Relaxed structures: MgCd7Se3Te5

In MgCd7Se3Te5, one Se atom in 6 (site 1 of 2) was replaced by As or Sb. All runs used one cell of 32 atoms, in which the atoms and the lattice relaxed.

MgCd7Se3Te5 (Cm), relaxed in GAM (VASP):
{"group": "Cm", "cell": {"a": 15.185, "b": 9.26, "c": 8.036, "beta": 90.16}, "sites": [["Cd", "2a", 0.2405, 0.5, 0.1475], ["Cd", "2a", 0.2516, 0, 0.1701], ["Cd", "2a", 0.4985, 0.5, 0.8244], ["Cd", "4b", 0.258, 0.2592, 0.674], ["Cd", "4b", 0.4945, 0.2497, 0.3475], ["Mg", "2a", 0.0052, 0.5, 0.8135], ["Se", "2a", 0.1824, 0.5, 0.8235], ["Se", "4b", 0.4406, 0.2432, 0.6756], ["Te", "2a", 0.1891, 0, 0.8304], ["Te", "2a", 0.4321, 0.5, 0.1645], ["Te", "2a", 0.4419, 0, 0.1531], ["Te", "4b", 0.1863, 0.2521, 0.3394]]}

MgCd7Se3Te5 (Cm), relaxed in HSE06 (our DFT code):
{"group": "Cm", "cell": {"a": 14.748, "b": 9.021, "c": 7.825, "beta": 90.1}, "sites": [["Cd", "2a", 0.2399, 0.5, 0.1465], ["Cd", "2a", 0.2508, 0, 0.1704], ["Cd", "2a", 0.4987, 0.5, 0.8228], ["Cd", "4b", 0.2587, 0.2602, 0.6745], ["Cd", "4b", 0.4939, 0.2512, 0.3481], ["Mg", "2a", 0.0047, 0.5, 0.814], ["Se", "2a", 0.184, 0.5, 0.8229], ["Se", "4b", 0.4404, 0.2461, 0.6747], ["Te", "2a", 0.1898, 0, 0.8296], ["Te", "2a", 0.4321, 0.5, 0.163], ["Te", "2a", 0.4418, 0, 0.156], ["Te", "4b", 0.1861, 0.2525, 0.3401]]}

As substituting for Se (site 1 of 2) in MgCd7Se3Te5 (Cm), 1 in 6, relaxed in r2SCAN (our DFT code):
32
Lattice="0 8.9199 0 7.4107 -4.4599 -7.8191 -7.4192 4.4599 -7.8272" pbc="T T T"
Te 1.01 0 -14.362
Te 0.87 4.46 -14.431
Cd 0.067 2.219 -12.912
Cd 0.067 6.701 -12.912
Cd 3.573 -2.129 -10.367
Cd 3.573 2.129 -10.367
Se 0.91 2.249 -10.377
Se 0.91 6.671 -10.377
Cd -3.881 2.438 -10.315
Cd -3.881 6.481 -10.315
Mg -0.042 4.46 -9.299
Se 4.694 0 -9.185
As -2.656 4.46 -9.214
Te -2.839 8.92 -9.197
Cd -0.012 8.92 -9.217
Te 4.612 4.46 -9.145
Cd -3.55 4.46 -6.795
Cd 3.85 0 -6.665
Te 1.011 0 -6.563
Te 0.881 4.46 -6.606
Cd 3.676 4.46 -6.491
Cd -3.715 8.92 -6.525
Te -2.769 2.265 -5.162
Te -2.769 6.655 -5.162
Te 4.651 -2.215 -5.121
Cd 0.064 2.218 -5.097
Te 4.651 2.215 -5.121
Cd 0.064 6.702 -5.097
Se 0.865 2.274 -2.556
Se 0.865 6.646 -2.556
Mg -0.081 4.46 -1.451
Cd 0.028 0 -1.372

As substituting for Se (site 1 of 2) in MgCd7Se3Te5 (Cm), 1 in 6, relaxed in PBEsol (our DFT code):
32
Lattice="0 8.8427 0 7.3511 -4.4213 -7.7442 -7.3521 4.4213 -7.7452" pbc="T T T"
Te 0.877 4.421 -14.27
Te 1.011 0 -14.218
Cd 0.071 2.196 -12.782
Cd 0.071 6.647 -12.782
Cd 3.549 -2.111 -10.271
Cd 3.549 2.111 -10.271
Se 0.912 2.213 -10.275
Se 0.912 6.63 -10.275
Cd -3.844 2.414 -10.214
Cd -3.844 6.429 -10.214
Mg -0.033 4.421 -9.21
Se 4.644 0 -9.093
As -2.635 4.421 -9.122
Te 4.573 4.421 -9.06
Te -2.817 8.843 -9.111
Cd -0.018 8.843 -9.119
Cd -3.521 4.421 -6.722
Cd 3.816 0 -6.594
Te 1.005 0 -6.497
Te 0.882 4.421 -6.527
Cd -3.673 8.843 -6.461
Cd 3.653 4.421 -6.43
Te 4.617 -2.197 -5.07
Te -2.74 2.248 -5.113
Te 4.617 2.197 -5.07
Te -2.74 6.595 -5.113
Cd 0.063 2.195 -5.046
Cd 0.063 6.647 -5.046
Se 0.863 2.24 -2.532
Se 0.863 6.603 -2.532
Cd 0.021 0 -1.354
Mg -0.081 4.421 -1.435

As substituting for Se (site 1 of 2) in MgCd7Se3Te5 (Cm), 1 in 6, relaxed in GAM (VASP):
32
Lattice="0 9.1859 0 7.6306 -4.5929 -8.0437 -7.6439 4.5929 -8.0563" pbc="T T T"
Te 0.889 4.593 -14.87
Te 1.029 0 -14.768
Cd 0.063 2.296 -13.3
Cd 0.063 6.89 -13.3
Cd 3.686 -2.205 -10.673
Cd 3.686 2.205 -10.673
Se 0.927 2.342 -10.674
Se 0.927 6.844 -10.674
Cd -3.983 2.498 -10.628
Cd -3.983 6.688 -10.628
Mg -0.053 4.593 -9.572
Cd 0.003 0 -9.464
Se 4.849 0 -9.453
As -2.731 4.593 -9.471
Te 4.745 4.593 -9.402
Te -2.904 9.186 -9.444
Cd -3.666 4.593 -6.981
Cd 3.956 0 -6.856
Te 0.899 4.593 -6.813
Te 1.039 0 -6.731
Cd 3.768 4.593 -6.68
Cd -3.839 9.186 -6.71
Te 4.789 -2.284 -5.287
Te -2.853 2.326 -5.316
Te 4.789 2.284 -5.287
Te -2.853 6.86 -5.316
Cd 0.062 2.298 -5.244
Cd 0.062 6.888 -5.244
Se 0.884 2.364 -2.617
Se 0.884 6.822 -2.617
Mg -0.089 4.593 -1.497
Cd 0.016 0 -1.397

As substituting for Se (site 1 of 2) in MgCd7Se3Te5 (Cm), 1 in 6, relaxed in r2SCAN+D3(BJ) (our DFT code):
32
Lattice="0 8.8612 0 7.3714 -4.4306 -7.7702 -7.3795 4.4306 -7.7779" pbc="T T T"
Te 1.013 0 -14.272
Te 0.861 4.431 -14.343
Cd 0.067 2.202 -12.829
Cd 0.067 6.659 -12.829
Cd 3.551 -2.114 -10.301
Cd 3.551 2.114 -10.301
Se 0.905 2.234 -10.309
Se 0.905 6.628 -10.309
Cd -3.866 2.424 -10.249
Cd -3.866 6.437 -10.249
As -2.633 4.431 -9.162
Mg -0.038 4.431 -9.245
Cd -0.019 8.861 -9.157
Se 4.675 0 -9.13
Te 4.589 4.431 -9.087
Te -2.827 8.861 -9.143
Cd -3.523 4.431 -6.756
Cd 3.838 0 -6.624
Te 0.872 4.431 -6.57
Te 1.013 0 -6.524
Cd 3.651 4.431 -6.451
Cd -3.7 8.861 -6.486
Te 4.627 -2.203 -5.085
Te -2.754 2.25 -5.128
Cd 0.062 2.201 -5.066
Te 4.627 2.203 -5.085
Te -2.754 6.612 -5.128
Cd 0.062 6.66 -5.066
Se 0.858 2.26 -2.539
Se 0.858 6.601 -2.539
Cd 0.028 0 -1.361
Mg -0.082 4.431 -1.443

As substituting for Se (site 1 of 2) in MgCd7Se3Te5 (Cm), 1 in 6, relaxed in HSE06 (our DFT code):
32
Lattice="0 8.923 0 7.4152 -4.4615 -7.8409 -7.4277 4.4615 -7.8527" pbc="T T T"
Te 0.869 4.462 -14.477
Te 0.997 0 -14.409
Cd 0.068 2.223 -12.954
Cd 0.068 6.7 -12.954
Cd 3.581 -2.134 -10.4
Cd 3.581 2.134 -10.4
Se 0.91 2.25 -10.416
Cd -3.89 2.431 -10.369
Cd -3.89 6.492 -10.369
Se 0.91 6.673 -10.416
Mg -0.039 4.462 -9.319
Cd 0 0 -9.242
Se 4.691 0 -9.207
As -2.667 4.462 -9.22
Te 4.609 4.462 -9.165
Te -2.835 8.923 -9.213
Cd -3.568 4.462 -6.792
Cd 3.845 0 -6.683
Te 1.005 0 -6.581
Te 0.884 4.462 -6.624
Cd 3.682 4.462 -6.507
Cd -3.721 8.923 -6.538
Te -2.773 2.264 -5.177
Te -2.773 6.659 -5.177
Te 4.657 -2.213 -5.136
Cd 0.061 2.223 -5.119
Te 4.657 2.213 -5.136
Cd 0.061 6.7 -5.119
Se 0.863 2.271 -2.571
Se 0.863 6.652 -2.571
Mg -0.081 4.462 -1.452
Cd 0.019 0 -1.373

Sb substituting for Se (site 1 of 2) in MgCd7Se3Te5 (Cm), 1 in 6, relaxed in r2SCAN (our DFT code):
32
Lattice="0 8.9513 0 7.4539 -4.4756 -7.8506 -7.4659 4.4756 -7.8619" pbc="T T T"
Te 0.871 4.476 -14.494
Te 0.957 0 -14.412
Cd 0.062 2.243 -12.959
Cd 0.062 6.709 -12.959
Cd 3.63 -2.131 -10.402
Cd 3.63 2.131 -10.402
Se 0.961 2.232 -10.437
Cd -3.993 6.605 -10.434
Se 0.961 6.719 -10.437
Cd -3.993 11.298 -10.434
Cd 0.004 0 -9.255
Mg 0.16 4.476 -9.337
Se 4.716 0 -9.198
Sb -2.651 4.476 -9.241
Te 4.648 4.476 -9.181
Te -2.845 8.951 -9.225
Cd 3.851 0 -6.678
Cd -3.658 4.476 -6.684
Te 1.005 0 -6.591
Te 0.936 4.476 -6.612
Cd 3.74 4.476 -6.519
Cd -3.755 8.951 -6.549
Te 4.685 -2.219 -5.157
Te 4.685 2.219 -5.157
Te -2.787 2.251 -5.171
Te -2.787 6.7 -5.171
Cd 0.045 2.232 -5.149
Cd 0.045 6.719 -5.149
Se 0.813 2.295 -2.585
Se 0.813 6.657 -2.585
Cd 0.029 0 -1.382
Mg -0.11 4.476 -1.445

Sb substituting for Se (site 1 of 2) in MgCd7Se3Te5 (Cm), 1 in 6, relaxed in PBEsol (our DFT code):
32
Lattice="0 8.8732 0 7.39 -4.4366 -7.7757 -7.3964 4.4366 -7.7816" pbc="T T T"
Te 0.955 0 -14.272
Te 0.875 4.437 -14.335
Cd 0.063 2.219 -12.832
Cd 0.063 6.655 -12.832
Cd 3.601 -2.111 -10.306
Cd 3.601 2.111 -10.306
Se 0.959 2.194 -10.338
Cd -3.952 6.547 -10.329
Se 0.959 6.68 -10.338
Cd -3.952 11.199 -10.329
Cd -0.005 0 -9.159
Sb -2.622 4.437 -9.152
Mg 0.172 4.437 -9.25
Se 4.664 0 -9.105
Te 4.602 4.437 -9.096
Te -2.824 8.873 -9.138
Cd 3.815 0 -6.606
Cd -3.625 4.437 -6.618
Te 0.998 0 -6.526
Te 0.935 4.437 -6.533
Cd 3.713 4.437 -6.455
Cd -3.713 8.873 -6.486
Te 4.647 -2.2 -5.104
Te -2.759 2.233 -5.123
Cd 0.045 2.209 -5.099
Te 4.647 2.2 -5.104
Te -2.759 6.64 -5.123
Cd 0.045 6.665 -5.099
Se 0.81 2.259 -2.563
Se 0.81 6.614 -2.563
Cd 0.02 0 -1.365
Mg -0.107 4.437 -1.428

Sb substituting for Se (site 1 of 2) in MgCd7Se3Te5 (Cm), 1 in 6, relaxed in GAM (VASP):
32
Lattice="0 9.2194 0 7.675 -4.6097 -8.0766 -7.6911 4.6097 -8.0918" pbc="T T T"
Te 0.888 4.61 -14.935
Te 0.984 0 -14.817
Cd 0.058 2.318 -13.351
Cd 0.058 6.902 -13.351
Cd 3.745 -2.206 -10.709
Cd 3.745 2.206 -10.709
Se 0.981 2.33 -10.733
Cd -4.097 6.814 -10.746
Se 0.981 6.889 -10.733
Cd -4.097 11.625 -10.746
Mg 0.14 4.61 -9.612
Cd 0.023 0 -9.507
Se 4.877 0 -9.469
Sb -2.733 4.61 -9.5
Te -2.914 9.219 -9.473
Te 4.783 4.61 -9.437
Cd 3.964 0 -6.869
Cd -3.768 4.61 -6.866
Te 1.035 0 -6.763
Te 0.949 4.61 -6.824
Cd 3.828 4.61 -6.707
Cd -3.881 9.219 -6.732
Te 4.821 -2.29 -5.324
Te -2.872 2.313 -5.324
Cd 0.043 2.311 -5.299
Te 4.821 2.29 -5.324
Te -2.872 6.906 -5.324
Cd 0.043 6.909 -5.299
Se 0.837 2.385 -2.647
Se 0.837 6.834 -2.647
Mg -0.114 4.61 -1.497
Cd 0.015 0 -1.403

Sb substituting for Se (site 1 of 2) in MgCd7Se3Te5 (Cm), 1 in 6, relaxed in r2SCAN+D3(BJ) (our DFT code):
32
Lattice="0 8.8909 0 7.4147 -4.4454 -7.8019 -7.4265 4.4454 -7.8131" pbc="T T T"
Te 0.864 4.445 -14.408
Te 0.956 0 -14.324
Cd 0.061 2.227 -12.876
Cd 0.061 6.664 -12.876
Se 0.957 2.215 -10.369
Cd -3.978 6.557 -10.366
Se 0.957 6.676 -10.369
Cd -3.978 11.225 -10.366
Cd 3.609 -2.114 -10.336
Cd 3.609 2.114 -10.336
Mg 0.165 4.445 -9.282
Cd -0.004 0 -9.198
Sb -2.626 4.445 -9.189
Te -2.833 8.891 -9.171
Se 4.698 0 -9.14
Te 4.625 4.445 -9.124
Te 1.006 0 -6.553
Cd 3.836 0 -6.636
Cd -3.635 4.445 -6.649
Te 0.93 4.445 -6.576
Cd 3.719 4.445 -6.478
Cd -3.739 8.891 -6.511
Te 4.662 -2.205 -5.119
Te -2.773 2.235 -5.137
Cd 0.044 2.215 -5.119
Te 4.662 2.205 -5.119
Te -2.773 6.655 -5.137
Cd 0.044 6.676 -5.119
Se 0.805 2.281 -2.569
Se 0.805 6.61 -2.569
Cd 0.03 0 -1.374
Mg -0.11 4.445 -1.436

Sb substituting for Se (site 1 of 2) in MgCd7Se3Te5 (Cm), 1 in 6, relaxed in HSE06 (our DFT code):
32
Lattice="0 8.9694 0 7.458 -4.4847 -7.8577 -7.4719 4.4847 -7.871" pbc="T T T"
Te 0.87 4.485 -14.509
Te 0.947 0 -14.427
Cd 0.06 2.249 -12.976
Cd 0.06 6.72 -12.976
Se 0.961 2.238 -10.451
Cd -3.995 6.631 -10.455
Se 0.961 6.732 -10.451
Cd -3.995 11.308 -10.455
Cd 3.635 -2.139 -10.415
Cd 3.635 2.139 -10.415
Cd 0.014 0 -9.264
Mg 0.158 4.485 -9.343
Se 4.713 0 -9.208
Sb -2.657 4.485 -9.236
Te 4.646 4.485 -9.188
Te -2.842 8.969 -9.226
Cd 3.847 0 -6.683
Cd -3.674 4.485 -6.667
Te 1 0 -6.595
Te 0.94 4.485 -6.618
Cd 3.748 4.485 -6.518
Cd -3.76 8.969 -6.548
Te 4.688 -2.219 -5.165
Cd 0.045 2.24 -5.16
Te 4.688 2.219 -5.165
Te -2.788 2.254 -5.18
Te -2.788 6.716 -5.18
Cd 0.045 6.729 -5.16
Se 0.814 2.296 -2.59
Se 0.814 6.673 -2.59
Cd 0.024 0 -1.384
Mg -0.109 4.485 -1.446
